Computed properties of EuPd5 (P6/mmm)

EuPd5 was built from EuCu5 (P6/mmm) by replacing Cu by Pd.

Method
Structure relaxed by PBEsol in the program VASP. Also run on that structure: PBEsol+SOC (VASP). Relaxed separately: the machine-learned potential MACE-MPA-0.

Computing times, on virtual CPUs of a shared Intel Xeon server
Method | k-points | One run
PBEsol (VASP) | 9×9×9 | 4.1 min on 16 CPUs
PBEsol+SOC (VASP) | 9×9×9 | 21 min on 12 CPUs
OFR2 (VASP) | 9×9×9 | 36 min on 8 CPUs
MACE-MPA-0 | n/a | under 1 s on 1 CPU
One run is the wall time to compute the 6-atom cell from scratch, at fixed geometry with those k-points, plus any analysis of its bands, orbitals and charges, which differs between methods.

PBEsol: Without U the 4f levels lie too near the Fermi level. PBEsol+SOC: Without U the 4f levels lie too near the Fermi level; the spins' axis needn't be the easy one; such a functional's orbital moments tend to be too small, by 30 to 50% in metallic Fe and Co and several times over in CoO; the orbital moments and any gap depend on which of an open shell's states the run finds, which needn't be the lowest. The spins were started parallel, and another order may lie lower.

Structure
The crystal is hexagonal (P6/mmm). Its primitive cell in JSON:
{"lattice_angstrom": [[5.2859, 0.0, 0.0], [-2.643, 4.5777, 0.0], [0.0, 0.0, 4.3805]], "species": ["Pd", "Pd", "Pd", "Pd", "Pd", "Eu"], "fractional": [[0.3333, 0.6667, 0.0], [0.6667, 0.3333, 0.0], [0.5, 0.0, 0.5], [0.5, 0.5, 0.5], [0.0, 0.5, 0.5], [0.0, 0.0, 0.0]]}

Properties
Formation energy (eV/atom): PBEsol gives −0.412, MACE-MPA-0 gives −0.410
Spin moment per atom (μB): PBEsol gives 1.08, PBEsol+SOC gives 1.07
Volume per atom (Å³): PBEsol gives 17.67, MACE-MPA-0 gives 18.93
Bulk modulus (GPa): MACE-MPA-0 gives 103

It has no band gap in PBEsol, and the states at the Fermi level are mainly Eu f and Pd d.

Stability
At 0 K, MACE-MPA-0 finds a vibration that is very soft or unstable.